Relaxed structures: ZrTiC

Films of ZrTiC were cut with (001) or (110) faces. Each has the bulk's composition, and bare surfaces. Indices refer to the conventional cell of the ordered crystal (C2/m). The in-plane lattice was held at the bulk's, and all atoms relaxed.

ZrTiC (C2/m), relaxed in r2SCAN (VASP):
{"group": "C2/m", "cell": {"a": 10.425, "b": 3.223, "c": 5.556, "beta": 101.22}, "sites": [["C", "4i", 0.2446, 0, 0.7584], ["Ti", "4i", 0.1402, 0.5, 0.8818], ["Zr", "4i", 0.1262, 0, 0.3652]]}

ZrTiC (C2/m), relaxed in PBEsol (VASP):
{"group": "C2/m", "cell": {"a": 10.316, "b": 3.19, "c": 5.505, "beta": 100.99}, "sites": [["C", "4i", 0.2447, 0, 0.7586], ["Ti", "4i", 0.1393, 0.5, 0.8824], ["Zr", "4i", 0.1256, 0, 0.3662]]}

ZrTiC (C2/m), relaxed in SOGGA (VASP):
{"group": "C2/m", "cell": {"a": 10.296, "b": 3.182, "c": 5.492, "beta": 100.95}, "sites": [["C", "4i", 0.2447, 0, 0.7585], ["Ti", "4i", 0.1391, 0.5, 0.8825], ["Zr", "4i", 0.1255, 0, 0.3663]]}

The (001) surface of ZrTiC (C2/m), 10.8 Å film, relaxed in r2SCAN (VASP):
12
Lattice="5.4543 -0.0002 0 -0.9521 3.0791 0 0 0 22.361" pbc="T T F"
Zr 2.525 2.468 6.591
C 1.622 0.502 7.055
Ti 0.026 1.695 7.819
Ti 2.469 0.763 9.074
C 0.811 1.937 9.783
Zr 4.39 3.044 10.447
Zr 1.573 2.173 11.914
C 0.65 0.201 12.578
Ti 4.447 1.375 13.287
Ti 1.435 0.444 14.542
C -0.161 1.637 15.306
Zr 3.438 2.75 15.77

The (001) surface of ZrTiC (C2/m), 10.8 Å film, relaxed in PBEsol (VASP):
12
Lattice="5.3988 0 0 -0.9423 3.0474 0 0 0 22.361" pbc="T T F"
Zr 2.515 2.447 6.64
C 1.599 0.494 7.095
Ti 0.022 1.676 7.857
Ti 2.448 0.757 9.096
C 0.8 1.917 9.793
Zr 4.335 3.01 10.458
Zr 1.568 2.154 11.903
C 0.646 0.2 12.568
Ti 4.397 1.36 13.265
Ti 1.424 0.44 14.504
C -0.153 1.622 15.266
Zr 3.388 2.717 15.721

The (001) surface of ZrTiC (C2/m), 10.8 Å film, relaxed in SOGGA (VASP):
12
Lattice="5.3885 0.0006 0 -0.9401 3.0404 0 0 0 22.361" pbc="T T F"
Zr 2.517 2.444 6.654
C 1.599 0.494 7.101
Ti 0.024 1.673 7.865
Ti 2.446 0.756 9.102
C 0.8 1.913 9.797
Zr 4.326 3.003 10.458
Zr 1.566 2.15 11.903
C 0.643 0.199 12.564
Ti 4.386 1.356 13.259
Ti 1.42 0.439 14.496
C -0.155 1.618 15.26
Zr 3.375 2.709 15.707

The (110) surface of ZrTiC (C2/m), 12.2 Å film, relaxed in r2SCAN (VASP):
24
Lattice="5.5572 -0.0083 0 -1.0015 5.3616 0 0 0 24.4055" pbc="T T F"
Zr 2.583 4.169 6.553
C 0.765 3.131 6.89
Ti 4.761 1.905 7.297
Ti -0.074 4.549 8.088
C 3.706 3.371 8.296
Zr 1.766 2.19 8.719
Zr 2.764 5.097 9.491
C 0.818 3.933 9.906
Ti 4.583 2.832 10.207
Ti 0.942 0.085 11.102
C 3.722 4.334 11.449
Zr 1.785 3.166 11.799
Zr 3.767 0.696 12.607
C 0.827 4.89 12.956
Ti 4.609 3.777 13.304
Ti 0.968 1.03 14.199
C 3.732 5.29 14.499
Zr 1.786 4.126 14.914
Zr 3.786 1.672 15.686
C 1.845 0.491 16.11
Ti 4.624 4.675 16.317
Ti 0.79 1.957 17.109
C 4.786 0.731 17.515
Zr 1.967 5.055 17.853

The (110) surface of ZrTiC (C2/m), 12.2 Å film, relaxed in PBEsol (VASP):
24
Lattice="5.5049 0.0002 0 -0.984 5.3084 0 0 0 24.4055" pbc="T T F"
Zr 2.579 4.128 6.609
C 0.765 3.09 6.936
Ti 4.701 1.896 7.346
Ti -0.067 4.511 8.121
C 3.673 3.353 8.349
Zr 1.754 2.167 8.75
Zr 2.745 5.062 9.523
C 0.819 3.901 9.923
Ti 4.55 2.807 10.227
Ti 0.931 0.097 11.115
C 3.695 4.296 11.455
Zr 1.774 3.131 11.807
Zr 3.731 0.702 12.598
C 0.826 4.846 12.95
Ti 4.574 3.736 13.29
Ti 0.955 1.026 14.178
C 3.702 5.241 14.483
Zr 1.776 4.08 14.883
Zr 3.751 1.666 15.655
C 1.832 0.48 16.057
Ti 4.588 4.631 16.284
Ti 0.804 1.938 17.06
C 4.74 0.744 17.47
Zr 1.942 5.014 17.797

The (110) surface of ZrTiC (C2/m), 12.2 Å film, relaxed in SOGGA (VASP):
24
Lattice="5.4924 0.0019 0 -0.98 5.2987 0 0 0 24.4055" pbc="T T F"
Zr 2.574 4.124 6.619
C 0.763 3.086 6.944
Ti 4.689 1.893 7.358
Ti -0.067 4.506 8.129
C 3.665 3.353 8.358
Zr 1.752 2.165 8.755
Zr 2.739 5.056 9.531
C 0.819 3.895 9.926
Ti 4.542 2.802 10.232
Ti 0.927 0.1 11.117
C 3.688 4.29 11.457
Zr 1.771 3.126 11.808
Zr 3.723 0.703 12.598
C 0.826 4.837 12.948
Ti 4.566 3.728 13.289
Ti 0.951 1.026 14.174
C 3.695 5.232 14.479
Zr 1.774 4.072 14.874
Zr 3.741 1.663 15.65
C 1.829 0.476 16.047
Ti 4.581 4.621 16.276
Ti 0.805 1.935 17.048
C 4.731 0.743 17.462
Zr 1.939 5.003 17.787
